Tetragonal VNb2MoSi8 from first principles

This crystal was modelled from VW2MoSi8 (P4/mmm; itself made from WMoSi4 by substitution) by replacing W by Nb.

How was it computed?
Structure relaxed by LDA in the program GPAW. Relaxed separately: the machine-learned potential PET-OMat-S.

Computing times, on virtual CPUs of a shared server
Method | k-points | One run
LDA (GPAW) | 11×11×2 | 3.5 min on 2 CPUs
r2SCAN (VASP) | 11×11×2 | not given
PET-OMat-S | n/a | under 1 s on 1 CPU
One run is the wall time to compute the 12-atom cell from scratch, at fixed geometry with those k-points, plus any analysis of its bands, orbitals and charges, which differs between methods.

The density of states is a broadened average over interpolated bands, and can be 20% or more from the value at the Fermi level itself.

Where are the atoms?
The crystal is tetragonal (P4/mmm). Its primitive cell in fractional coordinates:
a, b, c = 3.188, 3.188, 15.922 Å; α, β, γ = 90°, 90°, 90°
Si 0.5 0.5 0.0815
Si 0 0 0.3397
Si 0 0 0.1651
Si 0.5 0.5 0.4219
Si 0.5 0.5 0.5781
Si 0 0 0.8349
Si 0 0 0.6603
Si 0.5 0.5 0.9185
V 0 0 0.5
Mo 0 0 0
Nb 0.5 0.5 0.2512
Nb 0.5 0.5 0.7488

What does the calculation predict?
Property | Method and value
Formation energy (eV/atom) | LDA gives −0.527, PET-OMat-S gives −0.429
Volume per atom (Å³) | LDA gives 13.48, PET-OMat-S gives 14.03
Bulk modulus (GPa) | PET-OMat-S gives 170
Density of states within 0.4 eV of E_F (states/eV per atom) | LDA gives 0.31

It has no band gap in LDA, and the states at the Fermi level are mainly Nb d and V d.

What is known of its stability?
At 0 K, PET-OMat-S finds no imaginary vibration in a supercell of 48 atoms.